Relaxed structures: Sc2Sb

Films of Sc2Sb with (101) faces were cut to different thicknesses. Each has the bulk's composition, and bare surfaces. The in-plane lattice was held at the bulk's, and all atoms relaxed.

The (101) surface of Sc2Sb (P4/nmm), 3.7 Å film, relaxed in r2SCAN:
6
Lattice="8.8768 0 0 0 4.2188 0 0 0 15.9714" pbc="T T F"
Sc 1.616 0 6.927
Sc 6.73 0 6.926
Sb 8.611 2.109 7.312
Sb 4.173 0 8.659
Sc 2.292 2.109 9.045
Sc 6.055 2.109 9.045

The (101) surface of Sc2Sb (P4/nmm), 3.7 Å film, relaxed in PBEsol:
6
Lattice="8.8013 0 0 0 4.1636 0 0 0 15.9714" pbc="T T F"
Sc 1.426 0 6.946
Sc 6.85 0 6.947
Sb 8.539 2.082 7.904
Sb 4.137 0 8.068
Sc 2.449 2.082 9.025
Sc 5.827 2.082 9.025

The (101) surface of Sc2Sb (P4/nmm), 7.3 Å film, relaxed in r2SCAN:
12
Lattice="8.8768 0 0 0 4.2188 0 0 0 19.6399" pbc="T T F"
Sc 6.831 0 7.002
Sc 1.416 0 7.127
Sb 4.057 0 7.85
Sb 8.604 2.109 7.807
Sc 5.82 2.109 8.922
Sc 2.361 2.109 9.579
Sc 8.436 0 10.061
Sc 4.978 0 10.718
Sb 2.193 0 11.833
Sb 6.74 2.109 11.79
Sc 0.504 2.109 12.513
Sc 3.967 2.109 12.638

The (101) surface of Sc2Sb (P4/nmm), 7.3 Å film, relaxed in PBEsol:
12
Lattice="8.8013 0 0 0 4.1636 0 0 0 19.6399" pbc="T T F"
Sc 6.803 0 7.035
Sc 1.402 0 7.097
Sb 4.025 0 7.855
Sb 8.566 2.082 7.926
Sc 5.782 2.082 8.937
Sc 2.381 2.082 9.546
Sc 8.325 0 10.094
Sc 4.924 0 10.703
Sb 2.14 0 11.713
Sb 6.68 2.082 11.785
Sc 0.502 2.082 12.543
Sc 3.903 2.082 12.605

The (101) surface of Sc2Sb (P4/nmm), 11.0 Å film, relaxed in r2SCAN:
18
Lattice="8.8768 0 0 0 4.2188 0 0 0 23.3084" pbc="T T F"
Sc 6.887 0 6.931
Sc 1.388 0 7.012
Sb 4.051 0 7.785
Sb 8.654 2.109 7.936
Sc 5.8 2.109 8.873
Sc 2.448 2.109 9.499
Sc 8.316 0 10.102
Sc 4.888 0 10.731
Sb 1.963 0 11.623
Sb 6.847 2.109 11.685
Sc 3.922 2.109 12.578
Sc 0.494 2.109 13.206
Sc 6.362 0 13.809
Sc 3.01 0 14.435
Sb 0.156 0 15.373
Sb 4.758 2.109 15.524
Sc 7.422 2.109 16.296
Sc 1.923 2.109 16.378

The (101) surface of Sc2Sb (P4/nmm), 11.0 Å film, relaxed in PBEsol:
18
Lattice="8.8013 0 0 0 4.1636 0 0 0 23.3084" pbc="T T F"
Sc 1.368 0 7.031
Sc 6.841 0 6.981
Sb 4.011 0 7.818
Sb 8.592 2.082 8.03
Sc 5.757 2.082 8.904
Sc 2.439 2.082 9.511
Sc 8.235 0 10.137
Sc 4.843 0 10.735
Sb 1.955 0 11.612
Sb 6.78 2.082 11.697
Sc 3.892 2.082 12.573
Sc 0.499 2.082 13.171
Sc 6.296 0 13.797
Sc 2.978 0 14.405
Sb 0.143 0 15.279
Sb 4.724 2.082 15.49
Sc 1.894 2.082 16.327
Sc 7.367 2.082 16.278

The (101) surface of Sc2Sb (P4/nmm), 14.7 Å film, relaxed in r2SCAN:
24
Lattice="8.8768 0 0 0 4.2188 0 0 0 26.9769" pbc="T T F"
Sc 6.887 0 6.931
Sc 1.396 0 7.002
Sb 4.065 0 7.756
Sb 8.658 2.109 7.914
Sc 5.808 2.109 8.871
Sc 2.459 2.109 9.458
Sc 8.322 0 10.06
Sc 4.901 0 10.696
Sb 1.978 0 11.569
Sb 6.851 2.109 11.71
Sc 3.907 2.109 12.538
Sc 0.548 2.109 13.144
Sc 6.274 0 13.833
Sc 2.915 0 14.438
Sb 8.848 0 15.267
Sb 4.844 2.109 15.407
Sc 1.921 2.109 16.281
Sc 7.377 2.109 16.917
Sc 4.363 0 17.519
Sc 1.014 0 18.106
Sb 7.041 0 19.063
Sb 2.757 2.109 19.221
Sc 5.427 2.109 19.975
Sc 8.812 2.109 20.046

The (101) surface of Sc2Sb (P4/nmm), 14.7 Å film, relaxed in PBEsol:
24
Lattice="8.8013 0 0 0 4.1636 0 0 0 26.9769" pbc="T T F"
Sc 1.367 0 7.045
Sc 6.835 0 7.005
Sb 4.017 0 7.808
Sb 8.59 2.082 8.035
Sc 5.755 2.082 8.922
Sc 2.442 2.082 9.497
Sc 8.229 0 10.126
Sc 4.845 0 10.721
Sb 1.955 0 11.586
Sb 6.774 2.082 11.734
Sc 3.869 2.082 12.549
Sc 0.529 2.082 13.146
Sc 6.235 0 13.831
Sc 2.895 0 14.428
Sb 8.792 0 15.243
Sb 4.809 2.082 15.391
Sc 1.919 2.082 16.256
Sc 7.337 2.082 16.851
Sc 4.322 0 17.479
Sc 1.009 0 18.055
Sb 6.976 0 18.942
Sb 2.747 2.082 19.169
Sc 5.397 2.082 19.931
Sc 8.73 2.082 19.972
